Relaxed structures: WTe2

One point defect at a time was put into a sheet of WTe2: Te vacancy; W vacancy. The perfect cell has 36 atoms. Its lattice was held, and the atoms relaxed.

A neutral Te vacancy in a sheet of WTe2, 36-atom cell, relaxed in PBEsol:
35
Lattice="0 12.1075 0 -10.4854 -6.0537 0 0 0 16.6554" pbc="T T F"
Te -8.738 -5.045 6.228
Te -3.5 -2.021 6.53
Te -8.738 1.014 6.53
Te -3.491 4.033 6.53
Te -10.438 -2.028 6.552
Te -7.038 -2.028 6.552
Te -5.243 1.009 6.559
Te -1.715 0.973 6.552
Te -6.975 4.082 6.552
Te -5.275 7.026 6.552
Te -1.748 7.063 6.559
Te -0.015 10.136 6.552
W -10.266 -5.927 8.264
W -8.738 -3.28 8.264
W -5.259 -3.036 8.324
W -8.738 3.045 8.324
W -1.732 3.018 8.324
W -7.21 6.18 8.264
W -10.463 0.011 8.358
W -7.013 0.011 8.358
W -3.494 -0.025 8.358
W -5.222 3.041 8.358
W -3.496 6.028 8.358
W -1.769 9.094 8.358
Te -10.41 -2.117 10.102
Te -7.066 -2.117 10.102
Te -1.624 0.993 10.102
Te -10.437 4.151 10.102
Te -7.039 4.151 10.102
Te -5.366 7.047 10.102
Te -3.526 -2.036 10.172
Te -8.738 1.045 10.172
Te -5.243 1.009 10.167
Te -3.464 4.018 10.172
Te -1.748 7.063 10.167

A neutral W vacancy in a sheet of WTe2, 36-atom cell, spin-polarized, relaxed in PBEsol:
35
Lattice="0 12.1075 0 -10.4854 -6.0537 0 0 0 16.6554" pbc="T T F"
Te -6.948 -2.004 6.469
Te -3.481 -2.01 6.538
Te -8.747 0.965 6.469
Te -5.276 1.039 6.469
Te -7.005 4.044 6.538
Te -3.538 4.05 6.469
Te 0 4.019 6.538
Te -1.738 7.019 6.469
Te -5.209 7.093 6.469
Te -8.783 -5.071 6.671
Te -1.703 0.983 6.671
Te 0 10.142 6.671
W -5.256 -3.035 8.327
W -8.645 -2.917 8.327
W -6.99 0 8.327
W -3.637 0.026 8.327
W -8.689 2.891 8.327
W -5.229 3.019 8.327
W -1.841 3.137 8.327
W -6.849 6.079 8.327
W -3.495 6.054 8.327
W 0 6.069 8.327
W -1.796 8.945 8.327
Te -8.783 -5.071 9.984
Te -1.703 0.983 9.984
Te 0 10.142 9.984
Te -3.481 -2.01 10.117
Te -7.005 4.044 10.117
Te 0 4.019 10.117
Te -6.948 -2.004 10.186
Te -8.747 0.965 10.186
Te -5.276 1.039 10.186
Te -3.538 4.05 10.186
Te -1.738 7.019 10.186
Te -5.209 7.093 10.186
